NiCu2Al (I4/mmm)

The starting structure is a calculated one from the Alexandria database (agm003168671).

The geometry is from r2SCAN (our DFT code, 500 eV cutoff) under symmetry constraints. Values from the hybrid HSE06 (our DFT code) follow a separate relaxation.

Computing times, on virtual CPUs of a shared AMD EPYC server
Method | k-points | One run
r2SCAN (our DFT code) | 11×11×11 | 39 s on 1 CPU
r2SCAN+rVV10 (our DFT code) | 11×11×11 | 63 s on 1 CPU
SCAN+rVV10 (VASP) | 11×11×11 | not given
HSE06 (our DFT code) | 9×9×9 | 36 s on 4 CPUs
One run is the wall time to compute the 4-atom cell from scratch, at fixed geometry with those k-points, plus any analysis of its bands, orbitals and charges, which differs between methods.

The properties listed below are for a state with no moment on Ni. The plasma energy is the unscreened one, from the bands' slopes on the Fermi surface, which was sampled on a fine grid of its own, and not on the k-mesh. It is not the plasmon's energy, which is shifted by transitions between bands. Among metals that have been measured, Drude fits to optical data mostly come within 10% of such values for simple and noble metals. They are up to about 40% lower for transition metals and their compounds, and lower still for strongly correlated ones. The mean over directions is a root mean square. The resistivity is only the part that phonons cause in a perfect, ordered crystal, by the Boltzmann equation with harmonic phonons and no thermal expansion. In tests, half of 74 compounds measured 1.1 to 2 times r2SCAN's value, or 1.2 to 2.1 times PBEsol's, in part from their defects. A quarter measured more, carbides often several times as much, and a few about a third less than was computed. The mean over directions is the inverse of the mean conductivity, and is near a polycrystal's value. HSE06 tends to make a metal's bands too wide and its moments too large, so a GGA is often nearer to measurement.

{"space_group": "I4/mmm (No. 139)", "abc_angstrom": [3.519, 3.519, 7.526], "angles": [90, 90, 90], "sites": [["Al", "2b", 0, 0, 0.5], ["Ni", "2a", 0, 0, 0], ["Cu", "4d", 0, 0.5, 0.25]]}

At 0 K, r2SCAN finds no imaginary vibration in a supercell of 256 atoms.

Property | Method and value
Formation energy (eV/atom) | r2SCAN gives −0.264, HSE06 gives −0.262
Volume per atom (Å³) | r2SCAN gives 11.65, HSE06 gives 11.91
Resistivity from phonons at 300 K (mean over directions), in μΩ cm | r2SCAN gives 6.34
Drude plasma energy (mean over directions), in eV | r2SCAN gives 7.33

It has no band gap in r2SCAN. It has none in HSE06 either. The force field EAM disagrees on the volume per atom, giving 12.92 Å³.